Relaxed structures: HfZrSi2O8

In HfZrSi2O8, every Zr atom was replaced by Ti or Sn. Each began in the structure of HfZrSi2O8, and the atoms and the lattice relaxed within its symmetry.

HfTiSi2O8 (I-4m2), relaxed in PBE (VASP):
{"group": "I-4m2", "cell": {"a": 6.501, "c": 5.964}, "sites": [["Hf", "2c", 0, 0.5, 0.25], ["O", "8i", 0, 0.1837, 0.3142], ["O", "8i", 0, 0.3097, 0.9317], ["Si", "2b", 0, 0, 0.5], ["Si", "2d", 0, 0.5, 0.75], ["Ti", "2a", 0, 0, 0]]}

HfTiSi2O8 (I-4m2), held on the lattice of HfZrSi2O8, relaxed in PBE (VASP):
{"group": "I-4m2", "cell": {"a": 6.649, "c": 6.018}, "sites": [["Hf", "2c", 0, 0.5, 0.25], ["O", "8i", 0, 0.1817, 0.3134], ["O", "8i", 0, 0.3131, 0.9332], ["Si", "2b", 0, 0, 0.5], ["Si", "2d", 0, 0.5, 0.75], ["Ti", "2a", 0, 0, 0]]}
